Relaxed structures: KHgAs

In KHgAs, one Hg atom in 8 was replaced by Al, Ga or In. All runs used one cell of 24 atoms, in which the atoms and the lattice relaxed.

KHgAs (P63/mmc), relaxed in r2SCAN+D3(BJ):
{"group": "P6_3/mmc", "cell": {"a": 4.543, "c": 9.699}, "sites": [["As", "2c", "1/3", "2/3", 0.25], ["Hg", "2d", "1/3", "2/3", 0.75], ["K", "2a", 0, 0, 0]]}

Al substituting for Hg in KHgAs (P63/mmc), 1 in 8, relaxed in r2SCAN:
{"group": "P-6m2", "cell": {"a": 9.107, "c": 9.954}, "sites": [["Al", "1a", 0, 0, 0], ["As", "1b", 0, 0, 0.5], ["As", "1c", "1/3", "2/3", 0], ["As", "3j", 0.3123, 0.1561, 0], ["As", "3k", 0.5004, 0.0007, 0.5], ["Hg", "1d", "1/3", "2/3", 0.5], ["Hg", "3j", 0.0005, 0.5003, 0], ["Hg", "3k", 0.3329, 0.1665, 0.5], ["K", "2i", "2/3", "1/3", 0.2505], ["K", "6n", 0.1688, 0.3376, 0.2555]]}

Al substituting for Hg in KHgAs (P63/mmc), 1 in 8, relaxed in PBEsol:
{"group": "P-6m2", "cell": {"a": 9.035, "c": 9.934}, "sites": [["Al", "1a", 0, 0, 0], ["As", "1b", 0, 0, 0.5], ["As", "1c", "1/3", "2/3", 0], ["As", "3j", 0.315, 0.1575, 0], ["As", "3k", 0.5003, 0.0005, 0.5], ["Hg", "1d", "1/3", "2/3", 0.5], ["Hg", "3j", 0.0002, 0.5001, 0], ["Hg", "3k", 0.3331, 0.1665, 0.5], ["K", "2i", "2/3", "1/3", 0.2513], ["K", "6n", 0.1685, 0.3369, 0.2552]]}

Al substituting for Hg in KHgAs (P63/mmc), 1 in 8, relaxed in r2SCAN+D3(BJ):
{"group": "P-6m2", "cell": {"a": 9.068, "c": 9.707}, "sites": [["Al", "1a", 0, 0, 0], ["As", "1b", 0, 0, 0.5], ["As", "1c", "1/3", "2/3", 0], ["As", "3j", 0.3123, 0.1562, 0], ["As", "3k", 0.5004, 0.0008, 0.5], ["Hg", "1d", "1/3", "2/3", 0.5], ["Hg", "3j", 0.0001, 0.5001, 0], ["Hg", "3k", 0.3329, 0.1665, 0.5], ["K", "2i", "2/3", "1/3", 0.2498], ["K", "6n", 0.1688, 0.3377, 0.2552]]}

Ga substituting for Hg in KHgAs (P63/mmc), 1 in 8, spin-polarized, relaxed in r2SCAN:
{"group": "P-6m2", "cell": {"a": 9.105, "c": 9.946}, "sites": [["As", "1b", 0, 0, 0.5], ["As", "1c", "1/3", "2/3", 0], ["As", "3j", 0.3155, 0.1577, 0], ["As", "3k", 0.5002, 0.0005, 0.5], ["Ga", "1a", 0, 0, 0], ["Hg", "1d", "1/3", "2/3", 0.5], ["Hg", "3j", 0.5001, 0.0002, 0], ["Hg", "3k", 0.333, 0.1665, 0.5], ["K", "2i", "2/3", "1/3", 0.2515], ["K", "6n", 0.1678, 0.3357, 0.2546]]}

Ga substituting for Hg in KHgAs (P63/mmc), 1 in 8, spin-polarized, relaxed in PBEsol:
{"group": "P-6m2", "cell": {"a": 9.035, "c": 9.928}, "sites": [["As", "1b", 0, 0, 0.5], ["As", "1c", "1/3", "2/3", 0], ["As", "3j", 0.3175, 0.1588, 0], ["As", "3k", 0.5002, 0.0004, 0.5], ["Ga", "1a", 0, 0, 0], ["Hg", "1d", "1/3", "2/3", 0.5], ["Hg", "3j", 0.5002, 0.0004, 0], ["Hg", "3k", 0.3331, 0.1665, 0.5], ["K", "2i", "2/3", "1/3", 0.252], ["K", "6n", 0.1677, 0.3353, 0.2544]]}

Ga substituting for Hg in KHgAs (P63/mmc), 1 in 8, spin-polarized, relaxed in r2SCAN+D3(BJ):
{"group": "P-6m2", "cell": {"a": 9.067, "c": 9.701}, "sites": [["As", "1b", 0, 0, 0.5], ["As", "1c", "1/3", "2/3", 0], ["As", "3j", 0.3156, 0.1578, 0], ["As", "3k", 0.5003, 0.0006, 0.5], ["Ga", "1a", 0, 0, 0], ["Hg", "1d", "1/3", "2/3", 0.5], ["Hg", "3j", 0.5002, 0.0005, 0], ["Hg", "3k", 0.333, 0.1665, 0.5], ["K", "2i", "2/3", "1/3", 0.2509], ["K", "6n", 0.1679, 0.3359, 0.2544]]}

In substituting for Hg in KHgAs (P63/mmc), 1 in 8, relaxed in r2SCAN:
{"group": "P-6m2", "cell": {"a": 9.186, "c": 9.924}, "sites": [["As", "1b", 0, 0, 0.5], ["As", "1c", "1/3", "2/3", 0], ["As", "3j", 0.3315, 0.1657, 0], ["As", "3k", 0.5003, 0.0005, 0.5], ["Hg", "1d", "1/3", "2/3", 0.5], ["Hg", "3j", 0.003, 0.5015, 0], ["Hg", "3k", 0.3331, 0.1666, 0.5], ["In", "1a", 0, 0, 0], ["K", "2i", "2/3", "1/3", 0.2515], ["K", "6n", 0.1697, 0.3394, 0.2562]]}

In substituting for Hg in KHgAs (P63/mmc), 1 in 8, relaxed in PBEsol:
{"group": "P-6m2", "cell": {"a": 9.11, "c": 9.914}, "sites": [["As", "1b", 0, 0, 0.5], ["As", "1c", "1/3", "2/3", 0], ["As", "3j", 0.3329, 0.1664, 0], ["As", "3k", 0.5002, 0.0004, 0.5], ["Hg", "1d", "1/3", "2/3", 0.5], ["Hg", "3j", 0.0028, 0.5014, 0], ["Hg", "3k", 0.3332, 0.1666, 0.5], ["In", "1a", 0, 0, 0], ["K", "2i", "2/3", "1/3", 0.2521], ["K", "6n", 0.1695, 0.3389, 0.2562]]}

In substituting for Hg in KHgAs (P63/mmc), 1 in 8, relaxed in r2SCAN+D3(BJ):
{"group": "P-6m2", "cell": {"a": 9.149, "c": 9.663}, "sites": [["As", "1b", 0, 0, 0.5], ["As", "1c", "1/3", "2/3", 0], ["As", "3j", 0.3314, 0.1657, 0], ["As", "3k", 0.5003, 0.0006, 0.5], ["Hg", "1d", "1/3", "2/3", 0.5], ["Hg", "3j", 0.0027, 0.5014, 0], ["Hg", "3k", 0.3332, 0.1666, 0.5], ["In", "1a", 0, 0, 0], ["K", "2i", "2/3", "1/3", 0.2513], ["K", "6n", 0.1697, 0.3394, 0.2558]]}
